Relaxed structures: ZrB2

Shear strain was applied to ZrB2 between [11-20] and [1-100]. The strain is the decrease of the right angle between them, in hundredths of a radian. Only the atoms relaxed in the strained cells.

ZrB2 (P6/mmm), relaxed in TPSS (VASP):
{"group": "P6/mmm", "cell": {"a": 3.165, "c": 3.528}, "sites": [["B", "2d", "1/3", "2/3", 0.5], ["Zr", "1a", 0, 0, 0]]}

ZrB2 (P6/mmm), relaxed in HSE12+SOC (our DFT code):
{"group": "P6/mmm", "cell": {"a": 3.157, "c": 3.52}, "sites": [["B", "2d", "1/3", "2/3", 0.5], ["Zr", "1a", 0, 0, 0]]}

ZrB2 (P6/mmm), +2.25% shear strain between [11-20] and [1-100], relaxed in r2SCAN (our DFT code):
{"group": "P2/m", "cell": {"a": 3.136, "b": 3.553, "c": 3.167, "beta": 119.03}, "sites": [["B", "2n", 0.3332, 0.5, 0.6658], ["Zr", "1a", 0, 0, 0]]}

ZrB2 (P6/mmm), +2.25% shear strain between [11-20] and [1-100], relaxed in PBEsol (GPAW):
{"group": "P2/m", "cell": {"a": 3.122, "b": 3.503, "c": 3.152, "beta": 119.03}, "sites": [["B", "2n", 0.3332, 0.5, 0.6662], ["Zr", "1a", 0, 0, 0]]}

ZrB2 (P6/mmm), +2.25% shear strain between [11-20] and [1-100], relaxed in SOGGA (VASP):
{"group": "P2/m", "cell": {"a": 3.123, "b": 3.495, "c": 3.154, "beta": 119.03}, "sites": [["B", "2n", 0.3332, 0.5, 0.6662], ["Zr", "1a", 0, 0, 0]]}

ZrB2 (P6/mmm), +2.25% shear strain between [11-20] and [1-100], relaxed in TPSS (VASP):
{"group": "P2/m", "cell": {"a": 3.134, "b": 3.528, "c": 3.165, "beta": 119.03}, "sites": [["B", "2n", 0.3332, 0.5, 0.6659], ["Zr", "1a", 0, 0, 0]]}

ZrB2 (P6/mmm), +2.25% shear strain between [11-20] and [1-100], relaxed in HSE06 (our DFT code):
{"group": "P2/m", "cell": {"a": 3.128, "b": 3.524, "c": 3.159, "beta": 119.03}, "sites": [["B", "2n", 0.3332, 0.5, 0.666], ["Zr", "1a", 0, 0, 0]]}

ZrB2 (P6/mmm), +2.25% shear strain between [11-20] and [1-100], relaxed in HSE12+SOC (our DFT code):
{"group": "P2/m", "cell": {"a": 3.126, "b": 3.52, "c": 3.157, "beta": 119.03}, "sites": [["B", "2n", 0.3332, 0.5, 0.666], ["Zr", "1a", 0, 0, 0]]}

ZrB2 (P6/mmm), +4.5% shear strain between [11-20] and [1-100], relaxed in r2SCAN (our DFT code):
{"group": "P2/m", "cell": {"a": 3.105, "b": 3.553, "c": 3.168, "beta": 118.05}, "sites": [["B", "2n", 0.3327, 0.5, 0.6647], ["Zr", "1a", 0, 0, 0]]}

ZrB2 (P6/mmm), +4.5% shear strain between [11-20] and [1-100], relaxed in PBEsol (GPAW):
{"group": "P2/m", "cell": {"a": 3.091, "b": 3.503, "c": 3.153, "beta": 118.05}, "sites": [["B", "2n", 0.3328, 0.5, 0.6655], ["Zr", "1a", 0, 0, 0]]}

ZrB2 (P6/mmm), +4.5% shear strain between [11-20] and [1-100], relaxed in SOGGA (VASP):
{"group": "P2/m", "cell": {"a": 3.092, "b": 3.495, "c": 3.154, "beta": 118.05}, "sites": [["B", "2n", 0.3328, 0.5, 0.6657], ["Zr", "1a", 0, 0, 0]]}

ZrB2 (P6/mmm), +4.5% shear strain between [11-20] and [1-100], relaxed in TPSS (VASP):
{"group": "P2/m", "cell": {"a": 3.104, "b": 3.528, "c": 3.166, "beta": 118.05}, "sites": [["B", "2n", 0.3328, 0.5, 0.6651], ["Zr", "1a", 0, 0, 0]]}

ZrB2 (P6/mmm), +4.5% shear strain between [11-20] and [1-100], relaxed in HSE06 (our DFT code):
{"group": "P2/m", "cell": {"a": 3.098, "b": 3.524, "c": 3.16, "beta": 118.05}, "sites": [["B", "2n", 0.3328, 0.5, 0.6651], ["Zr", "1a", 0, 0, 0]]}

ZrB2 (P6/mmm), +4.5% shear strain between [11-20] and [1-100], relaxed in HSE12+SOC (our DFT code):
{"group": "P2/m", "cell": {"a": 3.096, "b": 3.52, "c": 3.158, "beta": 118.05}, "sites": [["B", "2n", 0.3328, 0.5, 0.6651], ["Zr", "1a", 0, 0, 0]]}

ZrB2 (P6/mmm), +6.75% shear strain between [11-20] and [1-100], relaxed in r2SCAN (our DFT code):
{"group": "P2/m", "cell": {"a": 3.075, "b": 3.553, "c": 3.169, "beta": 117.07}, "sites": [["B", "2n", 0.3319, 0.5, 0.6635], ["Zr", "1a", 0, 0, 0]]}

ZrB2 (P6/mmm), +6.75% shear strain between [11-20] and [1-100], relaxed in PBEsol (GPAW):
{"group": "P2/m", "cell": {"a": 3.061, "b": 3.503, "c": 3.154, "beta": 117.07}, "sites": [["B", "2n", 0.3322, 0.5, 0.6647], ["Zr", "1a", 0, 0, 0]]}

ZrB2 (P6/mmm), +6.75% shear strain between [11-20] and [1-100], relaxed in SOGGA (VASP):
{"group": "P2/m", "cell": {"a": 3.062, "b": 3.495, "c": 3.155, "beta": 117.07}, "sites": [["B", "2n", 0.3322, 0.5, 0.665], ["Zr", "1a", 0, 0, 0]]}

ZrB2 (P6/mmm), +6.75% shear strain between [11-20] and [1-100], relaxed in rev-vdW-DF2 (VASP):
{"group": "P2/m", "cell": {"a": 3.071, "b": 3.539, "c": 3.165, "beta": 117.07}, "sites": [["B", "2n", 0.332, 0.5, 0.664], ["Zr", "1a", 0, 0, 0]]}

ZrB2 (P6/mmm), +6.75% shear strain between [11-20] and [1-100], relaxed in TPSS (VASP):
{"group": "P2/m", "cell": {"a": 3.073, "b": 3.528, "c": 3.167, "beta": 117.07}, "sites": [["B", "2n", 0.3321, 0.5, 0.6641], ["Zr", "1a", 0, 0, 0]]}

ZrB2 (P6/mmm), +6.75% shear strain between [11-20] and [1-100], relaxed in HSE06 (our DFT code):
{"group": "P2/m", "cell": {"a": 3.067, "b": 3.524, "c": 3.161, "beta": 117.07}, "sites": [["B", "2n", 0.3322, 0.5, 0.664], ["Zr", "1a", 0, 0, 0]]}

ZrB2 (P6/mmm), +6.75% shear strain between [11-20] and [1-100], relaxed in HSE12+SOC (our DFT code):
{"group": "P2/m", "cell": {"a": 3.065, "b": 3.52, "c": 3.159, "beta": 117.07}, "sites": [["B", "2n", 0.3322, 0.5, 0.6641], ["Zr", "1a", 0, 0, 0]]}

ZrB2 (P6/mmm), +6.75% shear strain between [11-20] and [1-100], relaxed in LDA (CP2K):
{"group": "P2/m", "cell": {"a": 3.039, "b": 3.486, "c": 3.132, "beta": 117.07}, "sites": [["B", "2n", 0.3321, 0.5, 0.6644], ["Zr", "1a", 0, 0, 0]]}
